Relaxed structures: LaCoZn

One point defect at a time was put into LaCoZn: La vacancy; Ar interstitial. The perfect cell has 27 atoms. Its lattice was held, and the atoms relaxed.

LaCoZn (P31m), relaxed in PBEsol:
{"group": "P31m", "cell": {"a": 6.991, "c": 3.9}, "sites": [["Co", "1a", 0, 0, 0.0005], ["Co", "2b", "1/3", "2/3", 0.4997], ["La", "3c", 0, 0.5795, 0.9999], ["Zn", "3c", 0, 0.2271, 0.5001]]}

LaCoZn (P31m), relaxed in r2SCAN:
{"group": "P31m", "cell": {"a": 7.121, "c": 3.905}, "sites": [["Co", "1a", 0, 0, 0.0007], ["Co", "2b", "1/3", "2/3", 0.4996], ["La", "3c", 0, 0.5775, 0.9999], ["Zn", "3c", 0, 0.2233, 0.5001]]}

A neutral La vacancy in LaCoZn (P31m), 27-atom cell, relaxed in PBEsol:
26
Lattice="6.9909 0 3.9002 -3.4955 6.0543 3.9002 -3.4955 -6.0543 3.9002" pbc="T T T"
Zn -0.863 -1.379 1.946
Zn 1.626 0.058 1.946
Zn -0.833 1.444 1.964
La 1.465 -2.538 3.842
La -2.137 -3.484 3.907
La -3.022 -0.086 3.91
Co 0.014 -0.023 3.854
La 4.086 0.109 3.907
La 1.586 2.574 3.91
La -2.028 3.512 3.92
Co -3.48 6.027 3.934
Co 0.037 -4.007 5.793
Co 3.452 -2.036 5.793
Zn -0.78 1.35 5.803
Co -3.547 1.949 5.817
Co 0.086 4.046 5.817
Zn -0.727 -1.397 5.857
Zn 1.573 -0.068 5.857
Co -3.436 -2.098 5.965
Co 3.535 1.926 5.965
La -2.936 0.023 7.784
Co -0.019 0.033 7.807
La 1.448 2.554 7.784
Zn -0.755 -1.342 9.748
Zn 1.539 -0.017 9.748
Zn -0.849 1.47 9.779

A neutral Ar interstitial in LaCoZn (P31m), 27-atom cell, relaxed in PBEsol:
28
Lattice="6.9909 0 3.9002 -3.4955 6.0543 3.9002 -3.4955 -6.0543 3.9002" pbc="T T T"
Zn -0.714 -1.673 1.795
Zn 1.653 -0.473 1.778
Zn -0.86 1.276 1.766
Co 0.005 -0.178 3.609
La 1.698 -2.719 3.668
La -2.964 -0.081 3.71
La -1.914 3.36 3.718
La -2.072 -3.547 3.759
La 1.273 1.912 3.775
Co -3.384 5.994 3.918
La 4.176 -0.297 3.956
Co 3.524 2.253 5.483
Zn -0.777 -1.266 5.588
Co 0.209 4.01 5.576
Co 3.348 -2.227 5.695
Zn 1.576 -0.345 5.726
Zn -0.846 1.232 5.714
Ar 0.115 -4.22 5.771
Co -3.102 -2.209 5.769
Co -3.406 1.864 5.798
La 1.544 2.364 7.547
La -2.941 -0.15 7.566
Co 0.07 -0.063 7.674
La 1.57 -2.61 7.816
Co -1.292 -2.105 7.752
Zn 1.69 -0.054 9.645
Zn -0.47 1.264 9.659
Zn -0.65 -1.313 9.829

A neutral Ar interstitial in LaCoZn (P31m), 27-atom cell, relaxed in r2SCAN:
28
Lattice="7.1213 0 3.9054 -3.5607 6.1673 3.9054 -3.5607 -6.1673 3.9054" pbc="T T T"
Zn -0.631 -1.707 1.82
Zn 1.694 -0.506 1.803
Zn -0.803 1.308 1.754
Co 0.019 -0.133 3.606
La 1.773 -2.779 3.71
La -3.021 -0.064 3.701
La -1.932 3.417 3.71
La -2.115 -3.57 3.787
La 1.308 1.949 3.835
Co -3.438 6.049 3.944
La 4.271 -0.318 4.002
Co 3.609 2.407 5.466
Zn -0.785 -1.263 5.582
Co 0.259 4.205 5.562
Co -3.005 -2.368 5.668
Co 3.214 -2.319 5.655
Zn -0.898 1.222 5.733
Ar 0.112 -4.33 5.773
Zn 1.557 -0.383 5.753
Co -3.483 1.868 5.81
La -3.042 -0.187 7.546
La 1.571 2.416 7.575
Co -1.347 -2.139 7.743
Co 0.026 -0.067 7.686
La 1.572 -2.671 7.852
Zn 1.669 0.002 9.652
Zn -0.477 1.271 9.705
Zn -0.674 -1.31 9.828
